Relaxed structures: Al2Ga2AsPSb2

One point defect at a time was put into Al2Ga2AsPSb2: Al vacancy (next to 1 As and 3 Sb); Sb vacancy (site 2 of 2); Al-on-Sb antisite (site 2 of 2). The perfect cell has 32 atoms. Its lattice was held, and the atoms relaxed.

A neutral Al vacancy (next to 1 As and 3 Sb) in Al2Ga2AsPSb2 (Pm), 32-atom cell, spin-polarized, relaxed in PBE (VASP):
31
Lattice="0 6.8643 4.8424 8.378 -0.0053 -7.2561 -8.378 -0.0053 -7.2561" pbc="T T T"
Sb 0 0.836 -12.598
As 0 4.479 -9.733
Sb -2.067 0.848 -8.591
Sb 2.067 0.848 -8.591
Ga -2.009 3.552 -8.502
Ga 2.009 3.552 -8.502
Sb -6.576 0.793 -8.127
Sb 6.576 0.793 -8.127
Ga -2.033 6.686 -6.225
Ga 2.033 6.686 -6.225
P -2.081 4.273 -6.093
P 2.081 4.273 -6.093
P -6.284 4.311 -5.995
P 6.284 4.311 -5.995
Al -4.175 3.597 -4.887
Al 0 3.595 -4.896
Al 4.175 3.597 -4.887
Sb -4.118 0.881 -4.798
Sb 0 0.884 -4.788
Sb 4.118 0.881 -4.798
As -4.181 4.264 -2.412
As 0 4.26 -2.404
As 4.181 4.264 -2.412
Al -4.18 6.736 -2.416
Al 0 6.718 -2.392
Al 4.18 6.736 -2.416
Ga -2.095 3.497 -1.108
Ga 2.095 3.497 -1.108
Ga -2.041 6.72 1.415
Ga 2.041 6.72 1.415
Al 0 3.57 2.403

A neutral Sb vacancy (site 2 of 2) in Al2Ga2AsPSb2 (Pm), 32-atom cell, spin-polarized, relaxed in PBE (VASP):
31
Lattice="0 6.8643 4.8424 8.378 -0.0053 -7.2561 -8.378 -0.0053 -7.2561" pbc="T T T"
Sb -0.16 0.83 -11.849
As 0.024 4.268 -9.639
Al -0.015 6.752 -9.516
Sb 2.094 0.824 -8.499
Ga 2.14 3.53 -8.385
Ga -2.094 4.198 -8.303
Ga 2.167 6.706 -6.153
P 2.132 4.272 -6.027
P -2.094 4.366 -5.89
Ga -2.094 6.764 -5.158
Sb -4.117 0.794 -5.131
Sb -0.072 0.794 -5.131
Al -4.206 3.494 -4.931
Al 0.017 3.494 -4.931
Al 4.225 3.544 -4.881
Sb 4.349 0.835 -4.593
Al -3.901 6.688 -2.822
Al -0.288 6.688 -2.822
As -4.165 4.232 -2.496
As -0.024 4.232 -2.496
As 4.165 4.273 -2.382
Al 4.204 6.758 -2.26
Sb -2.094 0.824 -1.232
Sb 2.095 0.829 -1.243
Ga -2.094 3.506 -1.197
Ga 2.049 3.536 -1.129
Ga -2.094 6.701 1.139
Ga 2.022 6.712 1.103
P -2.094 4.277 1.192
P 2.057 4.277 1.229
Al -0.036 3.549 2.376

A neutral Al-on-Sb antisite (site 2 of 2) in Al2Ga2AsPSb2 (Pm), 32-atom cell, spin-polarized, relaxed in PBE (VASP):
32
Lattice="0 6.8643 4.8424 8.378 -0.0053 -7.2561 -8.378 -0.0053 -7.2561" pbc="T T T"
Sb -0.036 0.9 -12.041
As -0.009 4.313 -9.681
Al 0.036 6.751 -9.631
Sb 6.283 0.838 -8.454
Al -2.094 0.998 -8.492
Sb -6.187 0.86 -8.448
Sb 1.998 0.86 -8.448
Ga -2.094 3.465 -8.403
Ga 2.056 3.549 -8.422
Ga 2.091 6.712 -6.058
P -2.094 4.307 -6.047
P 2.087 4.299 -6.046
Ga -2.094 6.689 -5.846
Sb -4.177 0.864 -4.904
Sb -0.012 0.864 -4.904
Al -4.167 3.573 -4.917
Al -0.022 3.573 -4.917
Al 4.18 3.61 -4.878
Sb 4.225 0.905 -4.785
Al -4.035 6.637 -2.464
Al -0.154 6.637 -2.464
As -4.191 4.196 -2.433
As 0.002 4.196 -2.433
As 4.198 4.318 -2.425
Al 4.153 6.756 -2.375
Ga -2.094 3.509 -1.152
Ga 2.133 3.554 -1.166
P -2.094 4.302 1.215
P 2.102 4.304 1.21
Ga -2.094 6.715 1.2
Ga 2.098 6.717 1.198
Al 0.009 3.616 2.378
